Relaxed structures from a DFT study of As on O's site in Nb2O5 (C2/c)

They can include metastable forms and reference structures, such as a clean host or a free molecule. Learned potentials proposed many of the starting structures, and made any amorphous part.

A periodic cell (AsNb20O49, charge +5), relaxed in r2SCAN:
70
Lattice="6.3972 -7.3394 0.0298 -7.8231 -2.4465 5.3619 -4.9713 -7.3394 -5.4214" pbc="T T T"
Nb -0.707 -13.626 -4.203
Nb -3.571 -11.127 -4.074
Nb -3.522 -6.135 -4.072
O -5.32 -6.903 -4.048
O -1.748 -15.065 -3.435
O -1.663 -10.192 -3.392
O -4.207 -9.497 -2.908
O 2.154 -11.971 -2.791
O -6.993 -9.991 -2.559
O -0.732 -7.632 -2.464
O -0.554 -12.624 -2.445
O -3.161 -11.854 -2.058
O 3.21 -9.348 -2.096
O -3.246 -6.964 -2.006
Nb -1.499 -10.741 -1.502
Nb -4.182 -13.426 -1.389
Nb 2.292 -10.796 -1.385
Nb -7.931 -8.626 -1.416
Nb -4.265 -8.503 -1.404
O -6.121 -7.512 -1.357
O -5.934 -12.598 -1.272
O 0.368 -10.371 -1.291
Nb -1.441 -6.081 -1.324
O 0.34 -5.335 -1.342
Nb 2.022 -6.259 -1.247
As -6.11 -5.708 -0.981
O -2.447 -14.366 -0.718
O -8.817 -11.855 -0.695
O -2.481 -9.365 -0.659
O 3.968 -6.983 -0.665
O -2.603 -4.592 -0.644
O -5.033 -9.937 -0.252
O -4.948 -14.886 -0.172
O 1.385 -7.765 -0.217
O 1.433 -2.757 -0.181
O -1.166 -12.219 -0.133
O -1.481 -2.214 0.093
O -7.77 -9.466 0.187
O -1.402 -7.032 0.223
O -7.782 -14.381 0.258
O -3.779 -12.465 0.627
O -10.31 -10.121 0.65
O -3.964 -7.581 0.666
O 2.443 -5.305 0.731
O -4.021 -2.903 0.681
O -6.647 -6.762 1.24
O -6.713 -11.726 1.338
Nb -8.492 -10.979 1.31
Nb -4.941 -10.974 1.26
Nb -8.547 -6.159 1.3
O -0.379 -4.456 1.326
Nb -2.15 -3.694 1.348
O -0.412 -9.347 1.378
Nb 1.363 -8.688 1.412
Nb -2.15 -8.509 1.404
Nb -4.873 -6.332 1.831
O -3.168 -10.071 2.001
O -9.532 -7.662 1.984
O -3.169 -5.226 2.085
O -5.662 -4.556 2.435
O -5.676 -9.463 2.466
O 0.707 -7.078 2.505
O -8.451 -5.097 2.782
O -2.167 -7.537 2.949
O -4.649 -2.108 3.372
O -4.693 -7.013 3.549
Nb -2.741 -10.951 3.987
O -1.013 -10.185 4.11
Nb -5.684 -3.72 4.075
Nb -2.694 -6.014 4.188

A periodic cell (AsNb20O49, charge -1), relaxed in r2SCAN:
70
Lattice="6.3972 -7.3394 0.0298 -7.8231 -2.4465 5.3619 -4.9713 -7.3394 -5.4214" pbc="T T T"
Nb -0.703 -13.579 -4.102
Nb -3.511 -6.155 -4.092
Nb -3.556 -11.103 -4.043
O -5.296 -6.902 -4.042
O -1.718 -15.084 -3.412
O -1.729 -10.195 -3.394
O 2.141 -11.843 -3.033
O -4.223 -9.537 -2.91
O -0.746 -12.541 -2.581
O -7.17 -10.133 -2.605
O -0.708 -7.549 -2.542
O -3.187 -11.894 -2.009
O 3.259 -9.3 -2.022
O -3.24 -6.962 -2.022
Nb 2.031 -10.746 -1.567
O 0.277 -9.907 -1.623
Nb -4.205 -13.44 -1.381
O -5.994 -12.718 -1.381
Nb -1.298 -11.04 -1.359
Nb -7.821 -8.595 -1.388
Nb -4.184 -8.553 -1.377
O -6.034 -7.931 -1.428
Nb -1.462 -6.02 -1.357
Nb 2.107 -6.133 -1.292
O 0.361 -5.346 -1.317
O -2.491 -4.501 -0.759
O -2.422 -14.353 -0.709
O -8.798 -11.899 -0.7
O -2.399 -9.48 -0.737
O 3.979 -6.988 -0.659
As -5.403 -5.263 -0.457
O -4.937 -15.025 -0.276
O -4.948 -10.098 -0.268
O 1.441 -7.663 -0.185
O 1.438 -2.76 -0.141
O -7.815 -9.567 0.143
O -7.763 -14.425 0.171
O -1.423 -7.055 0.158
O -1.408 -2.174 0.205
O -1.531 -11.967 0.262
O -3.979 -2.823 0.577
O -3.999 -12.631 0.674
O -10.314 -10.181 0.674
O -3.895 -7.833 0.671
O 2.449 -5.299 0.722
O -6.691 -11.748 1.3
Nb -4.912 -11.018 1.295
O -0.323 -9.407 1.281
Nb -2.106 -8.618 1.319
Nb -8.57 -6.14 1.339
O -0.385 -4.455 1.338
Nb -2.207 -3.792 1.283
Nb -8.517 -11.095 1.381
Nb 1.432 -8.661 1.371
O -6.847 -6.985 1.407
Nb -5.011 -6.409 1.515
O -3.101 -10.158 1.973
O -9.599 -7.715 1.965
O -3.185 -5.319 1.987
O -5.646 -9.461 2.464
O 0.728 -7.079 2.493
O -5.684 -4.741 2.593
O -2.105 -7.632 2.86
O -8.518 -5.192 2.9
O -4.656 -2.124 3.33
O -4.624 -7.033 3.521
Nb -2.788 -10.98 4.07
O -1.01 -10.237 4.054
Nb -2.805 -6.097 4.066
Nb -5.644 -3.683 4.053

A periodic cell (AsNb48O119, charge -1), relaxed in r2SCAN:
168
Lattice="-12.7944 0 -0.0595 -3.5454 7.3394 -10.813 -3.5454 -7.3394 -10.813" pbc="T T T"
O -17.434 -0.338 -20.984
O -7.425 0.478 -20.246
O -10.271 -0.381 -19.647
O -12.779 0.287 -19.143
O -15.632 -0.246 -18.774
O -11.778 -2.085 -18.265
O -18.149 0.405 -18.3
O -8.221 -0.545 -17.651
Nb -10.009 -1.203 -17.58
Nb -16.375 1.317 -17.603
Nb -12.791 1.264 -17.601
O -14.567 2.001 -17.611
Nb -6.378 -1.12 -17.525
O -17.347 -2.067 -16.962
O -17.407 2.861 -17.03
O -10.994 0.369 -16.924
As -7.413 1.989 -16.678
O -13.51 -0.286 -16.455
O -7.097 -2.733 -16.417
O -16.38 0.31 -16.072
O -9.95 -2.174 -16.039
O -10.031 2.733 -16.006
O -12.461 -2.806 -15.555
O -6.051 -0.535 -15.461
O -12.549 2.078 -15.547
Nb -17.156 3.569 -14.969
O -8.862 -4.417 -14.857
Nb -10.651 -3.707 -14.873
Nb -7.067 -3.69 -14.875
O -15.255 -2.008 -14.907
Nb -17.039 -1.255 -14.89
Nb -13.484 -1.259 -14.909
Nb -10.713 1.206 -14.871
O -15.331 2.923 -14.947
Nb -13.54 3.637 -14.918
O -9.009 0.358 -14.789
Nb -7.163 0.929 -14.656
O -11.701 4.541 -14.252
O -5.252 -2.834 -14.182
O -11.724 -0.368 -14.215
O -5.302 2.047 -14.177
O -14.191 -4.604 -13.764
O -14.223 0.304 -13.759
O -7.764 -2.142 -13.69
O -14.231 5.182 -13.743
O -7.828 2.627 -13.635
O -17.038 -5.19 -13.366
O -17.037 -0.276 -13.351
O -17.104 4.603 -13.448
O -10.649 -2.711 -13.347
O -10.683 2.184 -13.326
O -13.177 -2.073 -12.857
O -13.191 2.849 -12.876
O -6.791 5.241 -12.875
O -6.773 -4.535 -12.822
O -6.749 0.319 -12.643
Nb -11.373 -6.069 -12.196
Nb -7.804 -6.078 -12.201
O -9.588 -5.346 -12.199
Nb -14.186 -3.623 -12.226
Nb -4.961 -3.635 -12.159
O -15.974 -2.901 -12.206
Nb -11.37 -1.151 -12.197
Nb -14.187 1.3 -12.232
O -15.972 2.023 -12.201
Nb -7.806 3.695 -12.179
Nb -11.372 3.75 -12.208
O -9.587 4.456 -12.203
Nb -4.983 6.124 -12.2
Nb -14.21 6.168 -12.21
Nb -7.808 -1.245 -12.092
O -9.572 -0.464 -12.135
Nb -4.951 1.27 -12.113
O -12.383 0.399 -11.554
O -12.383 -4.52 -11.548
O -5.969 -2.108 -11.454
O -5.983 2.815 -11.496
O -12.409 5.28 -11.546
O -14.899 -5.19 -11.104
O -14.904 -0.245 -11.093
O -8.52 -2.773 -11.001
O -8.512 2.168 -10.989
O -14.929 4.648 -11.028
O -8.531 7.057 -11.04
O -11.362 -7.047 -10.66
O -11.363 -2.155 -10.666
O -11.359 2.771 -10.664
O -4.961 -4.646 -10.638
O -4.927 0.277 -10.58
O -4.976 5.174 -10.642
O -13.872 -2.781 -10.185
O -13.883 2.127 -10.167
O -7.5 -5.277 -10.148
O -7.47 -0.391 -10.08
O -7.499 4.534 -10.136
Nb -5.691 -6.204 -9.509
Nb -14.896 -6.117 -9.533
O -10.297 -4.444 -9.481
Nb -12.075 -3.677 -9.494
Nb -14.846 -1.199 -9.548
O -10.291 0.476 -9.49
Nb -12.063 1.241 -9.502
Nb -8.498 1.168 -9.467
Nb -5.692 3.631 -9.465
Nb -14.907 3.663 -9.491
O -10.314 5.359 -9.493
Nb -12.097 6.102 -9.484
Nb -8.53 6.075 -9.505
Nb -8.505 -3.755 -9.447
O -3.83 -1.959 -9.43
Nb -5.647 -1.279 -9.425
O -3.895 2.931 -9.441
O -13.101 -5.229 -8.857
O -13.065 -0.31 -8.881
O -6.703 -2.822 -8.807
O -6.702 2.084 -8.805
O -13.097 4.552 -8.835
O -2.804 -4.461 -8.468
O -9.221 -2.167 -8.336
O -2.81 0.339 -8.321
O -9.229 2.717 -8.31
O -2.8 5.198 -8.235
O -5.742 -5.178 -7.992
O -12.05 -2.694 -7.963
O -12.063 2.199 -7.952
O -5.669 -0.247 -7.928
O -5.72 4.591 -7.927
O -14.495 -1.933 -7.515
O -14.586 2.832 -7.456
O -8.204 -4.524 -7.426
O -8.184 0.365 -7.428
Nb -2.907 -3.391 -6.983
O -4.694 -2.652 -6.923
Nb -6.357 -3.653 -6.774
Nb -9.197 -1.191 -6.797
Nb -12.747 -1.144 -6.766
O -10.957 -0.418 -6.803
Nb -6.387 1.284 -6.758
Nb -2.812 1.283 -6.763
Nb -12.797 3.734 -6.778
Nb -9.235 3.703 -6.779
O -11.004 4.454 -6.787
O -4.603 2.007 -6.747
O -7.41 -2.115 -6.131
O -13.799 0.4 -6.15
O -7.419 2.817 -6.109
O -9.958 -2.713 -5.637
O -3.536 -0.265 -5.619
O -9.947 2.163 -5.627
O -12.793 -2.147 -5.266
O -6.389 0.277 -5.236
O -12.782 2.744 -5.244
O -2.564 -2.799 -4.806
O -8.904 -0.363 -4.747
O -2.512 2.097 -4.706
O -5.327 -2.009 -4.103
Nb -7.114 -1.271 -4.077
Nb -3.548 -1.266 -4.087
O -11.721 0.453 -4.102
Nb -13.509 1.188 -4.103
Nb -9.935 1.174 -4.095
O -1.749 -0.353 -3.415
O -8.132 2.082 -3.427
O -4.274 0.282 -2.925
O -7.102 -0.286 -2.542
O -9.631 0.368 -2.054
O -12.459 -0.461 -1.414
O -2.46 0.341 -0.718

A periodic cell (AsNb48O119, charge +1), relaxed in r2SCAN:
168
Lattice="-12.7944 0 -0.0595 -3.5454 7.3394 -10.813 -3.5454 -7.3394 -10.813" pbc="T T T"
O -17.438 -0.351 -20.992
O -7.436 0.448 -20.279
O -10.268 -0.374 -19.636
O -12.783 0.287 -19.136
O -15.672 -0.262 -18.765
O -11.761 -2.078 -18.253
O -18.201 0.386 -18.289
Nb -9.973 -1.206 -17.588
Nb -6.37 -1.207 -17.595
O -8.182 -0.518 -17.622
Nb -16.373 1.272 -17.617
Nb -12.79 1.254 -17.599
O -14.582 1.995 -17.596
O -17.356 -2.072 -16.964
O -17.555 2.766 -16.993
O -10.955 0.388 -16.931
As -7.723 2.037 -16.544
O -7.089 -2.721 -16.409
O -13.465 -0.251 -16.414
O -9.462 2.608 -16.206
O -16.345 0.292 -16.079
O -9.943 -2.163 -16.038
O -12.368 2.185 -15.609
O -12.451 -2.794 -15.546
O -6.036 -0.396 -15.548
O -15.308 2.925 -14.966
Nb -10.646 -3.705 -14.87
Nb -7.064 -3.692 -14.864
O -15.249 -2 -14.907
Nb -17.024 -1.266 -14.908
Nb -13.476 -1.271 -14.887
Nb -10.691 1.167 -14.903
Nb -17.149 3.584 -14.937
Nb -13.53 3.66 -14.922
O -8.857 -4.407 -14.845
O -8.955 0.334 -14.713
Nb -7.118 0.821 -14.518
O -5.256 -2.801 -14.202
O -11.672 -0.335 -14.213
O -5.323 2.036 -14.169
O -11.689 4.574 -14.246
O -14.193 -4.594 -13.754
O -14.195 0.305 -13.771
O -14.211 5.183 -13.759
O -7.736 -2.099 -13.691
O -7.821 2.615 -13.619
O -17.042 -5.168 -13.376
O -17.085 -0.261 -13.378
O -10.645 2.24 -13.43
O -17.083 4.587 -13.419
O -10.64 -2.703 -13.341
O -13.165 -2.064 -12.863
O -13.163 2.836 -12.902
O -6.774 5.248 -12.868
O -6.775 -4.514 -12.823
O -6.782 0.357 -12.559
Nb -11.373 -6.057 -12.177
Nb -7.803 -6.068 -12.195
O -9.586 -5.335 -12.177
Nb -14.19 -3.62 -12.215
Nb -4.956 -3.633 -12.151
O -15.972 -2.887 -12.21
Nb -11.355 -1.18 -12.166
Nb -14.149 1.291 -12.236
O -15.938 2.031 -12.21
Nb -7.798 3.701 -12.183
Nb -11.356 3.752 -12.221
O -9.575 4.462 -12.196
Nb -4.99 6.142 -12.184
Nb -14.205 6.17 -12.216
Nb -7.824 -1.275 -12.051
O -9.574 -0.461 -12.101
Nb -4.911 1.309 -12.112
O -12.373 0.381 -11.556
O -12.39 -4.509 -11.535
O -5.968 -2.098 -11.454
O -5.962 2.826 -11.497
O -12.393 5.274 -11.542
O -14.906 -5.177 -11.087
O -14.906 -0.25 -11.105
O -14.91 4.621 -11.062
O -8.541 -2.788 -10.997
O -8.498 2.173 -10.985
O -8.52 7.064 -11.029
O -11.343 2.734 -10.7
O -11.37 -7.039 -10.642
O -4.953 -4.634 -10.636
O -11.351 -2.16 -10.631
O -4.898 0.302 -10.574
O -4.971 5.182 -10.635
O -13.876 -2.776 -10.17
O -13.862 2.1 -10.184
O -7.5 -5.262 -10.132
O -7.469 -0.392 -10.061
O -7.488 4.53 -10.13
Nb -5.686 -6.193 -9.496
Nb -14.913 -6.145 -9.539
O -10.32 -4.459 -9.469
Nb -12.109 -3.688 -9.482
Nb -14.862 -1.187 -9.549
Nb -5.622 -1.216 -9.458
O -10.275 0.463 -9.473
Nb -12.043 1.221 -9.506
Nb -8.489 1.185 -9.463
O -3.891 2.912 -9.468
Nb -14.893 3.624 -9.535
Nb -5.678 3.631 -9.463
O -10.309 5.364 -9.483
Nb -12.091 6.087 -9.496
Nb -8.512 6.068 -9.502
Nb -8.551 -3.775 -9.439
O -3.839 -1.965 -9.432
O -13.068 -0.319 -8.875
O -13.104 4.543 -8.854
O -13.117 -5.241 -8.842
O -6.683 -2.811 -8.82
O -6.688 2.082 -8.8
O -2.81 -4.516 -8.421
O -9.203 -2.173 -8.309
O -2.816 0.347 -8.329
O -9.219 2.725 -8.308
O -2.828 5.167 -8.316
O -5.693 -5.156 -8.001
O -12.052 2.201 -7.967
O -12.084 -2.706 -7.95
O -5.656 -0.267 -7.907
O -5.693 4.598 -7.924
O -14.548 -1.923 -7.505
O -14.586 2.83 -7.473
O -8.19 -4.526 -7.434
O -8.178 0.367 -7.415
Nb -6.422 -3.507 -6.923
Nb -2.816 -3.465 -6.933
O -4.65 -2.784 -6.865
Nb -9.237 -1.15 -6.788
Nb -12.775 -1.142 -6.773
O -10.989 -0.399 -6.808
Nb -6.386 1.29 -6.752
Nb -2.816 1.289 -6.766
O -4.603 2.013 -6.751
Nb -12.787 3.719 -6.797
Nb -9.229 3.712 -6.779
O -11.002 4.457 -6.785
O -7.429 -2.115 -6.089
O -13.804 0.402 -6.146
O -7.412 2.822 -6.101
O -9.969 -2.685 -5.636
O -3.531 -0.266 -5.619
O -9.94 2.179 -5.619
O -12.822 -2.184 -5.289
O -12.78 2.743 -5.259
O -6.384 0.287 -5.227
O -2.551 -2.808 -4.766
O -8.901 -0.348 -4.748
O -2.512 2.108 -4.707
O -5.323 -1.991 -4.081
Nb -3.542 -1.254 -4.08
O -11.716 0.462 -4.103
Nb -13.503 1.192 -4.101
Nb -9.932 1.187 -4.088
Nb -7.101 -1.236 -4.046
O -1.738 -0.351 -3.412
O -8.127 2.095 -3.415
O -4.266 0.295 -2.919
O -7.09 -0.265 -2.511
O -9.626 0.372 -2.049
O -12.449 -0.467 -1.428
O -2.457 0.358 -0.716

A periodic cell (AsNb48O119, charge +3), relaxed in r2SCAN:
168
Lattice="-12.7944 0 -0.0595 -3.5454 7.3394 -10.813 -3.5454 -7.3394 -10.813" pbc="T T T"
O -17.426 -0.348 -20.987
O -7.43 0.425 -20.209
O -10.22 -0.36 -19.621
O -12.773 0.28 -19.184
O -15.603 -0.267 -18.798
O -11.709 -2.075 -18.26
O -18.1 0.326 -18.318
Nb -6.233 -1.218 -17.622
Nb -9.899 -1.142 -17.596
Nb -12.773 1.236 -17.639
Nb -16.287 1.253 -17.612
O -14.543 2.021 -17.636
O -8.051 -0.427 -17.234
O -17.365 -2.167 -17.002
O -10.976 0.358 -16.975
O -17.404 2.753 -16.922
O -13.477 -0.287 -16.477
O -7.148 -2.427 -16.065
O -9.93 -2.171 -16.085
O -16.18 0.214 -16.125
O -9.886 2.679 -16.039
O -5.79 -0.325 -15.674
O -12.436 -2.8 -15.579
O -12.51 2.107 -15.595
As -6.966 2.014 -15.192
O -8.852 -4.425 -14.902
Nb -10.665 -3.707 -14.901
O -15.202 -2.08 -14.915
Nb -16.946 -1.307 -14.939
Nb -13.458 -1.244 -14.92
Nb -7.554 -0.608 -14.893
O -9.209 0.239 -14.856
Nb -10.815 1.278 -14.883
O -15.249 2.893 -14.919
Nb -16.97 3.725 -14.928
Nb -13.488 3.704 -14.905
Nb -7.054 -3.835 -14.759
O -5.382 2.175 -14.3
O -5.283 -2.757 -14.163
O -11.767 -0.333 -14.21
O -11.674 4.536 -14.243
O -7.838 2.857 -13.879
O -14.254 0.276 -13.768
O -14.216 5.204 -13.757
O -14.204 -4.628 -13.75
O -7.887 -2.121 -13.641
O -17.064 -5.137 -13.41
O -10.643 -2.687 -13.39
O -17.01 -0.275 -13.437
O -17.006 4.642 -13.367
O -10.664 2.177 -13.315
O -6.847 0.123 -13.018
O -13.176 -2.097 -12.869
O -13.193 2.814 -12.873
O -6.795 -4.487 -12.833
O -6.764 5.27 -12.834
Nb -5.039 1.205 -12.258
Nb -14.25 1.29 -12.255
O -16.073 1.966 -12.277
Nb -11.369 -6.08 -12.19
O -9.579 -5.34 -12.187
Nb -14.183 -3.647 -12.219
O -15.965 -2.875 -12.192
Nb -11.418 -1.188 -12.201
Nb -11.374 3.738 -12.19
Nb -7.78 3.723 -12.211
O -9.569 4.424 -12.18
Nb -14.203 6.188 -12.205
Nb -4.969 6.188 -12.164
Nb -7.817 -6.087 -12.14
Nb -4.935 -3.597 -12.143
O -9.612 -0.45 -12.118
Nb -7.888 -1.191 -11.878
O -12.428 0.362 -11.561
O -6.037 2.763 -11.578
O -12.399 -4.536 -11.538
O -12.394 5.274 -11.549
O -6.004 -2.118 -11.445
O -14.942 -0.271 -11.088
O -8.519 2.156 -11.065
O -14.911 4.62 -11.071
O -14.941 -5.149 -11.031
O -8.553 -2.815 -11.015
O -8.508 7.05 -11.028
O -11.351 -7.063 -10.661
O -11.377 -2.173 -10.667
O -5.032 0.245 -10.708
O -11.376 2.741 -10.66
O -4.964 5.167 -10.654
O -4.939 -4.633 -10.633
O -13.877 -2.803 -10.168
O -13.902 2.069 -10.204
O -7.477 4.523 -10.185
O -7.481 -5.264 -10.123
O -7.508 -0.35 -10.106
Nb -14.887 -1.248 -9.561
Nb -12.075 1.168 -9.563
Nb -14.905 3.608 -9.555
Nb -5.647 -6.151 -9.469
Nb -14.899 -6.148 -9.512
O -10.292 -4.454 -9.467
Nb -12.085 -3.704 -9.492
O -10.289 0.468 -9.502
Nb -8.536 1.289 -9.463
O -3.903 2.89 -9.509
Nb -5.664 3.648 -9.48
O -10.278 5.345 -9.504
Nb -12.072 6.067 -9.508
Nb -8.494 6.056 -9.488
Nb -8.514 -3.771 -9.412
O -3.874 -2.017 -9.418
Nb -5.631 -1.286 -9.445
O -13.101 -0.368 -8.857
O -13.11 4.531 -8.868
O -13.117 -5.237 -8.838
O -6.684 -2.802 -8.788
O -6.705 2.116 -8.829
O -9.208 -2.159 -8.339
O -2.839 0.277 -8.339
O -9.243 2.77 -8.343
O -2.875 5.118 -8.303
O -2.851 -4.69 -8.172
O -12.071 -2.707 -7.966
O -12.067 2.139 -8
O -5.621 4.67 -7.957
O -5.664 -5.176 -7.92
O -5.648 -0.255 -7.939
O -14.585 -2.067 -7.488
O -8.18 0.383 -7.454
O -14.59 2.791 -7.506
O -8.19 -4.539 -7.436
Nb -12.75 3.638 -6.853
Nb -6.362 -3.638 -6.759
Nb -9.178 -1.166 -6.81
Nb -12.744 -1.125 -6.834
O -10.975 -0.424 -6.805
Nb -6.377 1.278 -6.779
Nb -2.832 1.259 -6.81
O -4.594 2.032 -6.786
Nb -9.208 3.749 -6.774
O -10.997 4.447 -6.819
Nb -2.726 -3.569 -6.738
O -4.569 -2.988 -6.651
O -13.808 0.368 -6.161
O -7.401 -2.096 -6.123
O -7.411 2.818 -6.133
O -9.942 -2.692 -5.643
O -3.545 -0.247 -5.612
O -9.931 2.184 -5.64
O -12.758 -2.155 -5.297
O -12.768 2.706 -5.287
O -6.375 0.294 -5.246
O -8.892 -0.349 -4.759
O -2.512 2.124 -4.762
O -2.467 -2.737 -4.706
O -5.309 -1.958 -4.067
Nb -7.092 -1.247 -4.081
Nb -3.531 -1.213 -4.066
O -11.701 0.443 -4.094
Nb -13.459 1.182 -4.109
Nb -9.911 1.189 -4.111
O -1.724 -0.33 -3.393
O -8.126 2.098 -3.428
O -4.238 0.32 -2.897
O -7.095 -0.27 -2.543
O -9.616 0.37 -2.055
O -12.434 -0.417 -1.39
O -2.44 0.381 -0.687

A periodic cell (AsNb48O119, atomic moments summing to 0.9 μB), relaxed in r2SCAN:
168
Lattice="-12.7944 0 -0.0595 -3.5454 7.3394 -10.813 -3.5454 -7.3394 -10.813" pbc="T T T"
O -17.439 -0.345 -20.989
O -7.439 0.446 -20.284
O -10.274 -0.374 -19.638
O -12.795 0.285 -19.148
O -15.669 -0.258 -18.767
O -11.767 -2.075 -18.255
O -18.2 0.392 -18.283
Nb -9.983 -1.194 -17.59
Nb -6.378 -1.189 -17.578
O -8.191 -0.506 -17.619
Nb -16.386 1.282 -17.614
Nb -12.812 1.258 -17.609
O -14.596 2.004 -17.605
O -17.357 -2.067 -16.965
O -17.535 2.781 -16.982
O -10.976 0.387 -16.941
As -7.695 2.078 -16.5
O -7.095 -2.721 -16.411
O -13.482 -0.253 -16.427
O -9.472 2.597 -16.218
O -16.352 0.297 -16.077
O -9.948 -2.161 -16.045
O -12.455 -2.794 -15.551
O -12.409 2.18 -15.616
O -6.04 -0.421 -15.532
O -15.31 2.926 -14.956
O -8.861 -4.41 -14.852
Nb -10.65 -3.701 -14.876
Nb -7.071 -3.685 -14.86
O -15.249 -1.99 -14.902
Nb -17.025 -1.258 -14.903
Nb -13.469 -1.256 -14.891
Nb -10.688 1.19 -14.929
Nb -17.148 3.577 -14.93
Nb -13.533 3.659 -14.923
O -8.981 0.334 -14.732
Nb -7.139 0.815 -14.513
O -5.256 -2.802 -14.2
O -11.692 -0.333 -14.217
O -5.31 2.046 -14.158
O -11.697 4.576 -14.249
O -14.197 -4.587 -13.76
O -14.214 0.31 -13.769
O -7.741 -2.112 -13.691
O -14.219 5.186 -13.75
O -7.819 2.601 -13.596
O -17.04 -5.167 -13.376
O -10.641 -2.693 -13.352
O -17.074 -0.261 -13.37
O -10.644 2.259 -13.444
O -17.082 4.597 -13.414
O -13.172 -2.06 -12.864
O -13.169 2.837 -12.901
O -6.779 5.249 -12.865
O -6.776 -4.517 -12.823
O -6.757 0.343 -12.543
Nb -11.374 -6.054 -12.181
Nb -7.803 -6.069 -12.196
O -9.588 -5.333 -12.183
Nb -14.193 -3.612 -12.219
Nb -4.962 -3.627 -12.153
O -15.976 -2.884 -12.21
Nb -11.358 -1.161 -12.187
Nb -14.16 1.291 -12.235
O -15.946 2.03 -12.197
Nb -11.359 3.747 -12.226
Nb -7.803 3.706 -12.171
O -9.579 4.465 -12.196
Nb -4.986 6.138 -12.184
Nb -14.204 6.175 -12.212
Nb -7.829 -1.261 -12.058
O -9.577 -0.445 -12.107
Nb -4.924 1.306 -12.112
O -12.378 0.39 -11.559
O -12.395 -4.508 -11.543
O -5.97 -2.096 -11.455
O -5.965 2.829 -11.489
O -12.398 5.273 -11.545
O -14.909 -5.176 -11.093
O -14.905 -0.247 -11.094
O -14.919 4.63 -11.053
O -8.547 -2.779 -11.004
O -8.505 2.178 -10.977
O -8.526 7.061 -11.036
O -11.367 -2.155 -10.654
O -11.346 2.735 -10.702
O -11.369 -7.036 -10.647
O -4.956 -4.637 -10.643
O -4.903 0.303 -10.564
O -4.974 5.186 -10.63
O -13.882 -2.778 -10.171
O -13.866 2.11 -10.177
O -7.505 -5.265 -10.138
O -7.477 -0.392 -10.061
O -7.493 4.532 -10.126
Nb -5.688 -6.191 -9.498
Nb -14.921 -6.129 -9.536
O -10.324 -4.45 -9.483
Nb -12.108 -3.68 -9.49
Nb -14.863 -1.192 -9.539
Nb -5.623 -1.219 -9.458
O -10.284 0.468 -9.475
Nb -12.054 1.225 -9.504
Nb -8.496 1.179 -9.459
O -3.894 2.92 -9.456
Nb -14.898 3.634 -9.526
Nb -5.685 3.634 -9.459
O -10.316 5.363 -9.488
Nb -12.1 6.095 -9.496
Nb -8.524 6.075 -9.502
Nb -8.546 -3.768 -9.445
O -3.841 -1.968 -9.426
O -13.072 -0.315 -8.879
O -13.106 4.546 -8.851
O -13.119 -5.233 -8.845
O -6.701 -2.805 -8.845
O -6.694 2.084 -8.8
O -2.823 -4.525 -8.421
O -9.21 -2.172 -8.308
O -2.82 0.348 -8.322
O -9.226 2.726 -8.305
O -2.823 5.175 -8.296
O -5.701 -5.151 -8.011
O -12.077 -2.7 -7.956
O -12.058 2.204 -7.965
O -5.667 -0.268 -7.904
O -5.698 4.606 -7.923
O -14.544 -1.922 -7.503
O -14.589 2.833 -7.467
O -8.214 -4.536 -7.438
O -8.187 0.371 -7.412
Nb -6.448 -3.505 -6.93
Nb -2.839 -3.471 -6.923
O -4.656 -2.803 -6.859
Nb -12.785 -1.151 -6.77
Nb -9.247 -1.151 -6.787
O -10.995 -0.397 -6.815
Nb -6.388 1.287 -6.755
Nb -2.817 1.29 -6.761
Nb -12.791 3.728 -6.793
Nb -9.232 3.716 -6.777
O -11.006 4.463 -6.786
O -4.606 2.014 -6.746
O -7.437 -2.105 -6.08
O -13.807 0.405 -6.144
O -7.417 2.823 -6.105
O -9.979 -2.677 -5.634
O -3.534 -0.267 -5.618
O -9.947 2.181 -5.621
O -12.814 -2.176 -5.28
O -12.782 2.749 -5.256
O -6.386 0.291 -5.224
O -2.544 -2.799 -4.756
O -8.906 -0.342 -4.747
O -2.514 2.109 -4.704
O -5.326 -1.994 -4.078
Nb -3.544 -1.255 -4.077
Nb -7.103 -1.238 -4.052
O -11.72 0.463 -4.104
Nb -13.509 1.195 -4.101
Nb -9.937 1.191 -4.088
O -1.742 -0.347 -3.41
O -8.13 2.099 -3.418
O -4.271 0.296 -2.923
O -7.098 -0.263 -2.517
O -9.63 0.378 -2.051
O -12.45 -0.46 -1.424
O -2.462 0.356 -0.721
